Relaxed structures: NaAlSi

One point defect at a time was put into NaAlSi: Na vacancy; Na-on-Al antisite; O interstitial. The perfect cell has 24 atoms. Its lattice was held, and the atoms relaxed.

NaAlSi (P4/nmm), relaxed in r2SCAN (VASP):
{"group": "P4/nmm", "origin": 2, "cell": {"a": 4.109, "c": 7.314}, "sites": [["Al", "2a", 0.25, 0.75, 0], ["Na", "2c", 0.25, 0.25, 0.6371], ["Si", "2c", 0.25, 0.25, 0.208]]}

NaAlSi (P4/nmm), relaxed in BLYP (SIESTA):
{"group": "P4/nmm", "origin": 2, "cell": {"a": 4.224, "c": 7.406}, "sites": [["Al", "2a", 0.25, 0.75, 0], ["Na", "2c", 0.25, 0.25, 0.6335], ["Si", "2c", 0.25, 0.25, 0.2093]]}

A neutral Na vacancy in NaAlSi (P4/nmm), 24-atom cell, relaxed in r2SCAN (VASP):
{"group": "I4mm", "cell": {"a": 8.218, "c": 14.627}, "sites": [["Al", "8d", 0, 0.2469, 0.9999], ["Al", "8d", 0, 0.2485, 0.4978], ["Na", "2a", 0, 0, 0.8158], ["Na", "4b", 0, 0.5, 0.3182], ["Na", "8c", 0.2403, 0.2403, 0.1857], ["Si", "2a", 0, 0, 0.106], ["Si", "2a", 0, 0, 0.6042], ["Si", "4b", 0, 0.5, 0.1033], ["Si", "8c", 0.2492, 0.2492, 0.8948]]}

A neutral Na vacancy in NaAlSi (P4/nmm), 24-atom cell, relaxed in PBEsol (GPAW):
{"group": "I4mm", "cell": {"a": 8.218, "c": 14.613}, "sites": [["Al", "8d", 0, 0.2467, 0.9999], ["Al", "8d", 0, 0.2486, 0.4977], ["Na", "2a", 0, 0, 0.8155], ["Na", "4b", 0, 0.5, 0.3177], ["Na", "8c", 0.2407, 0.2407, 0.1861], ["Si", "2a", 0, 0, 0.1074], ["Si", "2a", 0, 0, 0.605], ["Si", "4b", 0, 0.5, 0.1039], ["Si", "8c", 0.2493, 0.2493, 0.8939]]}

A neutral Na vacancy in NaAlSi (P4/nmm), 24-atom cell, relaxed in BLYP (SIESTA):
{"group": "I4mm", "cell": {"a": 8.448, "c": 14.813}, "sites": [["Al", "8d", 0, 0.2463, 0.9999], ["Al", "8d", 0, 0.2485, 0.4973], ["Na", "2a", 0, 0, 0.8128], ["Na", "4b", 0, 0.5, 0.3165], ["Na", "8c", 0.2375, 0.2375, 0.1881], ["Si", "2a", 0, 0, 0.1071], ["Si", "2a", 0, 0, 0.6042], ["Si", "4b", 0, 0.5, 0.1036], ["Si", "8c", 0.2484, 0.2484, 0.8941]]}

A neutral Na-on-Al antisite in NaAlSi (P4/nmm), 24-atom cell, relaxed in r2SCAN (VASP):
{"group": "I-4m2", "cell": {"a": 8.218, "c": 14.627}, "sites": [["Al", "2b", 0, 0, 0.5], ["Al", "4f", 0, 0.5, 0.0059], ["Al", "8g", 0.2484, 0.2484, 0.5], ["Na", "2a", 0, 0, 0], ["Na", "8i", 0, 0.2471, 0.1803], ["Na", "8i", 0, 0.2488, 0.684], ["Si", "8i", 0, 0.2473, 0.3934], ["Si", "8i", 0, 0.2701, 0.8941]]}

A neutral Na-on-Al antisite in NaAlSi (P4/nmm), 24-atom cell, relaxed in PBEsol (GPAW):
{"group": "I-4m2", "cell": {"a": 8.218, "c": 14.613}, "sites": [["Al", "2b", 0, 0, 0.5], ["Al", "4f", 0, 0.5, 0.006], ["Al", "8g", 0.2489, 0.2489, 0.5], ["Na", "2a", 0, 0, 0], ["Na", "8i", 0, 0.2463, 0.1806], ["Na", "8i", 0, 0.2486, 0.6845], ["Si", "8i", 0, 0.2471, 0.3925], ["Si", "8i", 0, 0.2705, 0.8929]]}

A neutral Na-on-Al antisite in NaAlSi (P4/nmm), 24-atom cell, relaxed in BLYP (SIESTA):
{"group": "I-4m2", "cell": {"a": 8.448, "c": 14.813}, "sites": [["Al", "2b", 0, 0, 0.5], ["Al", "4f", 0, 0.5, 0.0045], ["Al", "8g", 0.2497, 0.2497, 0], ["Na", "2a", 0, 0, 0], ["Na", "8i", 0, 0.2479, 0.1823], ["Na", "8i", 0, 0.2498, 0.6847], ["Si", "8i", 0, 0.2479, 0.3934], ["Si", "8i", 0, 0.2687, 0.8929]]}

A neutral O interstitial in NaAlSi (P4/nmm), 24-atom cell, relaxed in r2SCAN (VASP):
{"group": "I4mm", "cell": {"a": 8.218, "c": 14.627}, "sites": [["Al", "8d", 0, 0.2473, 0.2448], ["Al", "8d", 0, 0.2593, 0.7549], ["Na", "2a", 0, 0, 0.4097], ["Na", "2a", 0, 0, 0.9341], ["Na", "4b", 0, 0.5, 0.4311], ["Na", "8c", 0.2228, 0.2228, 0.5625], ["O", "2a", 0, 0, 0.5537], ["Si", "2a", 0, 0, 0.14], ["Si", "2a", 0, 0, 0.6654], ["Si", "4b", 0, 0.5, 0.1431], ["Si", "8c", 0.2466, 0.2466, 0.3536]]}

A neutral O interstitial in NaAlSi (P4/nmm), 24-atom cell, relaxed in PBEsol (GPAW):
{"group": "I4mm", "cell": {"a": 8.218, "c": 14.613}, "sites": [["Al", "8d", 0, 0.2471, 0.2443], ["Al", "8d", 0, 0.2593, 0.7552], ["Na", "2a", 0, 0, 0.4095], ["Na", "2a", 0, 0, 0.9333], ["Na", "4b", 0, 0.5, 0.4316], ["Na", "8c", 0.224, 0.224, 0.5626], ["O", "2a", 0, 0, 0.5535], ["Si", "2a", 0, 0, 0.1378], ["Si", "2a", 0, 0, 0.6661], ["Si", "4b", 0, 0.5, 0.1422], ["Si", "8c", 0.2457, 0.2457, 0.3544]]}

A neutral O interstitial in NaAlSi (P4/nmm), 24-atom cell, relaxed in BLYP (SIESTA):
{"group": "I4mm", "cell": {"a": 8.448, "c": 14.813}, "sites": [["Al", "8d", 0, 0.247, 0.2439], ["Al", "8d", 0, 0.2604, 0.7556], ["Na", "2a", 0, 0, 0.41], ["Na", "2a", 0, 0, 0.9363], ["Na", "4b", 0, 0.5, 0.4331], ["Na", "8c", 0.2199, 0.2199, 0.5602], ["O", "2a", 0, 0, 0.5549], ["Si", "2a", 0, 0, 0.1388], ["Si", "2a", 0, 0, 0.6681], ["Si", "4b", 0, 0.5, 0.1423], ["Si", "8c", 0.2461, 0.2461, 0.3541]]}
